Relaxed structures: SnSSe

Films of SnSSe with (110) faces were cut to different thicknesses. Each has the bulk's composition, and bare surfaces. Indices refer to the conventional cell of the ordered crystal (Imma). On the cubic axes of the simpler crystal in which S and Se aren't told apart, (110) is of the type {100}. The in-plane lattice was held at the bulk's, and all atoms relaxed.

SnSSe (Imma), relaxed in PBEsol (GPAW):
{"group": "Imma", "cell": {"a": 7.387, "b": 7.621, "c": 10.517}, "sites": [["S", "8h", 0, 0.0131, 0.2546], ["Se", "8i", 0.241, 0.25, 0.9937], ["Sn", "4b", 0, 0, 0.5], ["Sn", "4c", 0.25, 0.25, 0.25]]}
